Hexagonal Ba2HgAuAs2 from first principles

Ba2HgAuAs2 was built from Ba2AgAuAs2 (P-6m2) by replacing Ag by Hg.

Method
r2SCAN: meta-GGA DFT (our DFT code), gave the structure
HSE06: hybrid DFT (our DFT code), relaxed for itself
PBEsol: plane-wave DFT (our DFT code), relaxed for itself
SevenNet-0: machine-learned potential, relaxed for itself

Computing times, on virtual CPUs of a shared Intel Xeon server
Method | k-points | One run
r2SCAN (our DFT code) | 9×9×4 | 3.6 min on 1 CPU
r2SCAN (GPAW) | 9×9×4 | not given
PBEsol (our DFT code) | 9×9×4 | 2.3 min on 1 CPU
OFR2 (VASP) | 9×9×4 | not given
r2SCAN+SOC (our DFT code) | 9×9×4 | 3.9 min on 2 CPUs
HSE06 (our DFT code) | 7×7×3 | 2 min on 4 CPUs
SevenNet-0 | n/a | under 1 s on 1 CPU
One run is the wall time to compute the 6-atom cell from scratch, at fixed geometry with those k-points, plus any analysis of its bands, orbitals and charges, which differs between methods.

HSE06 tends to make a metal's bands too wide and its moments too large, so a GGA is often nearer to measurement. The density of states is a broadened average over interpolated bands, and can be 20% or more from the value at the Fermi level itself.

Properties
Property | r2SCAN | HSE06 | PBEsol | SevenNet-0
Formation energy (eV/atom) | −0.912 | −0.862 | −0.802 | −0.861
Volume per atom (Å³) | 29.03 | 29.02 | 27.80 | 29.91
Bulk modulus (GPa) | n/a | 43 | 49 | 42
Density of states at E_F (states/eV per atom) | 0.65 | 0.57 | 0.69 | n/a
Shear modulus (GPa) | n/a | n/a | 18 | 12
Debye temperature from elasticity (K) | n/a | n/a | 165 | 136
Highest phonon at Γ (cm⁻¹) | 138 | n/a | 162 | 122

It has no band gap in r2SCAN. It has none in HSE06 either.

Stability
At 0 K, r2SCAN finds it unstable, with imaginary vibration at the zone centre (down to 49i cm⁻¹).

Structure
The crystal is hexagonal, P-6m2 (No. 187), with a = 4.698 Å, c = 9.113 Å. Its sites are As 1d (1/3, 2/3, 1/2), 1e (2/3, 1/3, 0); Hg 1c (1/3, 2/3, 0); Ba 2g (0, 0, 0.260); Au 1f (2/3, 1/3, 1/2).